Relaxed structures: AgCu5P

Biaxial strain was applied to AgCu5P in the (100) plane. Positive strain is tensile. Indices refer to the conventional cell of the ordered crystal (P4/mmm). The atoms and the rest of the lattice relaxed, so that the only stress is the imposed one.

AgCu5P (P4/mmm), relaxed in vdW-DF2 (VASP):
{"group": "P4/mmm", "cell": {"a": 4.036, "c": 6.529}, "sites": [["Ag", "1c", 0.5, 0.5, 0], ["Cu", "1a", 0, 0, 0], ["Cu", "4i", 0, 0.5, 0.291], ["P", "1b", 0, 0, 0.5]]}

AgCu5P (P4/mmm), -1.2% biaxial strain in the (100) plane, relaxed in r2SCAN (VASP):
{"group": "Pmmm", "cell": {"a": 3.814, "b": 3.916, "c": 6.137}, "sites": [["Ag", "1f", 0.5, 0.5, 0], ["Cu", "1a", 0, 0, 0], ["Cu", "2r", 0, 0.5, 0.2936], ["Cu", "2s", 0.5, 0, 0.2884], ["P", "1c", 0, 0, 0.5]]}

AgCu5P (P4/mmm), -1.2% biaxial strain in the (100) plane, relaxed in vdW-DF2 (VASP):
{"group": "Pmmm", "cell": {"a": 3.988, "b": 4.096, "c": 6.449}, "sites": [["Ag", "1f", 0.5, 0.5, 0], ["Cu", "1a", 0, 0, 0], ["Cu", "2r", 0, 0.5, 0.2933], ["Cu", "2s", 0.5, 0, 0.2877], ["P", "1c", 0, 0, 0.5]]}

AgCu5P (P4/mmm), +1.2% biaxial strain in the (100) plane, relaxed in r2SCAN (VASP):
{"group": "Pmmm", "cell": {"a": 3.805, "b": 3.907, "c": 6.286}, "sites": [["Ag", "1f", 0.5, 0.5, 0], ["Cu", "1a", 0, 0, 0], ["Cu", "2r", 0, 0.5, 0.2943], ["Cu", "2s", 0.5, 0, 0.2894], ["P", "1c", 0, 0, 0.5]]}

AgCu5P (P4/mmm), +1.2% biaxial strain in the (100) plane, relaxed in PBEsol (GPAW):
{"group": "Pmmm", "cell": {"a": 3.785, "b": 3.887, "c": 6.281}, "sites": [["Ag", "1f", 0.5, 0.5, 0], ["Cu", "1a", 0, 0, 0], ["Cu", "2r", 0, 0.5, 0.294], ["Cu", "2s", 0.5, 0, 0.2883], ["P", "1c", 0, 0, 0.5]]}

AgCu5P (P4/mmm), +1.2% biaxial strain in the (100) plane, relaxed in vdW-DF2 (VASP):
{"group": "Pmmm", "cell": {"a": 3.971, "b": 4.085, "c": 6.606}, "sites": [["Ag", "1f", 0.5, 0.5, 0], ["Cu", "1a", 0, 0, 0], ["Cu", "2r", 0, 0.5, 0.2943], ["Cu", "2s", 0.5, 0, 0.2874], ["P", "1c", 0, 0, 0.5]]}

AgCu5P (P4/mmm), +2.4% biaxial strain in the (100) plane, relaxed in r2SCAN (VASP):
{"group": "Pmmm", "cell": {"a": 3.748, "b": 3.953, "c": 6.361}, "sites": [["Ag", "1f", 0.5, 0.5, 0], ["Cu", "1a", 0, 0, 0], ["Cu", "2r", 0, 0.5, 0.2978], ["Cu", "2s", 0.5, 0, 0.2858], ["P", "1c", 0, 0, 0.5]]}

AgCu5P (P4/mmm), +2.4% biaxial strain in the (100) plane, relaxed in PBEsol (GPAW):
{"group": "Pmmm", "cell": {"a": 3.727, "b": 3.933, "c": 6.356}, "sites": [["Ag", "1f", 0.5, 0.5, 0], ["Cu", "1a", 0, 0, 0], ["Cu", "2r", 0, 0.5, 0.2971], ["Cu", "2s", 0.5, 0, 0.285], ["P", "1c", 0, 0, 0.5]]}

AgCu5P (P4/mmm), +2.4% biaxial strain in the (100) plane, relaxed in vdW-DF2 (VASP):
{"group": "Pmmm", "cell": {"a": 3.909, "b": 4.133, "c": 6.684}, "sites": [["Ag", "1f", 0.5, 0.5, 0], ["Cu", "1a", 0, 0, 0], ["Cu", "2r", 0, 0.5, 0.2976], ["Cu", "2s", 0.5, 0, 0.2835], ["P", "1c", 0, 0, 0.5]]}

AgCu5P (P4/mmm), +2.4% biaxial strain in the (100) plane, other dimensions held, relaxed in r2SCAN (VASP):
{"group": "Pmmm", "cell": {"a": 3.86, "b": 3.953, "c": 6.361}, "sites": [["Ag", "1f", 0.5, 0.5, 0], ["Cu", "1a", 0, 0, 0], ["Cu", "2r", 0, 0.5, 0.2945], ["Cu", "2s", 0.5, 0, 0.29], ["P", "1c", 0, 0, 0.5]]}

AgCu5P (P4/mmm), +2.4% biaxial strain in the (100) plane, other dimensions held, relaxed in PBEsol (GPAW):
{"group": "Pmmm", "cell": {"a": 3.841, "b": 3.933, "c": 6.356}, "sites": [["Ag", "1f", 0.5, 0.5, 0], ["Cu", "1a", 0, 0, 0], ["Cu", "2r", 0, 0.5, 0.294], ["Cu", "2s", 0.5, 0, 0.2889], ["P", "1c", 0, 0, 0.5]]}

AgCu5P (P4/mmm), +2.4% biaxial strain in the (100) plane, other dimensions held, relaxed in vdW-DF2 (VASP):
{"group": "Pmmm", "cell": {"a": 4.037, "b": 4.133, "c": 6.684}, "sites": [["Ag", "1f", 0.5, 0.5, 0], ["Cu", "1a", 0, 0, 0], ["Cu", "2r", 0, 0.5, 0.2941], ["Cu", "2s", 0.5, 0, 0.2876], ["P", "1c", 0, 0, 0.5]]}
